Trigonal W3VC2Si2 from first principles

This crystal was derived from W3TiC2Si2 (P3m1; itself made from TiNb3Al2C2 by substitution) by replacing Ti by V.

PBEsol: plane-wave DFT (our DFT code), gave the structure
HSE06: hybrid DFT (our DFT code), at the PBEsol geometry
HSE12s+SOC: hybrid DFT (our DFT code), at the PBEsol geometry

Computing times, on virtual CPUs of a shared AMD EPYC server
Method | k-points | One run
PBEsol (our DFT code) | 15×15×3 | 43 s on 1 CPU
r2SCAN (our DFT code) | 15×15×3 | 68 s on 1 CPU
MS0 (VASP) | 15×15×3 | not given
HSE06 (our DFT code) | 12×12×3 | 82 s on 4 CPUs
HSE12s+SOC (our DFT code) | 12×12×3 | 3.9 min on 16 CPUs
One run is the wall time to compute the 8-atom cell from scratch, at fixed geometry with those k-points, plus any analysis of its bands, orbitals and charges, which differs between methods.

The formation energy's elemental references include diamond-cubic C. HSE06 tends to make a metal's bands too wide and its moments too large, so a GGA is often nearer to measurement. HSE12s+SOC tends to make a metal's bands too wide and its moments too large, so a GGA is often nearer to measurement. HSE12s is a refit of the screened hybrid HSE06, with more exact exchange of half the range. The density of states is a broadened average over interpolated bands, and can be 20% or more from the value at the Fermi level itself.

data_W3VC2Si2
_symmetry_space_group_name_H-M 'P3m1'
_symmetry_Int_Tables_number 156
_cell_length_a 3.063
_cell_length_b 3.063
_cell_length_c 12.099
_cell_angle_alpha 90
_cell_angle_beta 90
_cell_angle_gamma 120
loop_
_atom_site_label
_atom_site_fract_x
_atom_site_fract_y
_atom_site_fract_z
C1 0.6667 0.3333 0.492
C2 0.6667 0.3333 0.0021
Si1 0.3333 0.6667 0.747
Si2 0 0 0.2568
V1 0.3333 0.6667 0.4073
W1 0 0 0.5896
W2 0 0 0.9058
W3 0.3333 0.6667 0.0994

At 0 K, the machine-learned potential PET-OMat-S finds no imaginary vibration in a supercell of 32 atoms.

Formation energy (eV/atom): PBEsol gives −0.168
Volume per atom (Å³): PBEsol gives 12.28
Bulk modulus (GPa): PBEsol gives 249
Density of states at E_F (states/eV per atom): PBEsol gives 0.56, HSE06 gives 0.41, HSE12s+SOC gives 0.44
Shear modulus (GPa): PBEsol gives 105

It has no band gap in PBEsol, and the states at the Fermi level are mainly W d and V d. It has none in HSE06 or HSE12s+SOC either. MS0 in the program VASP disagrees on the formation energy, giving 0.088 eV/atom.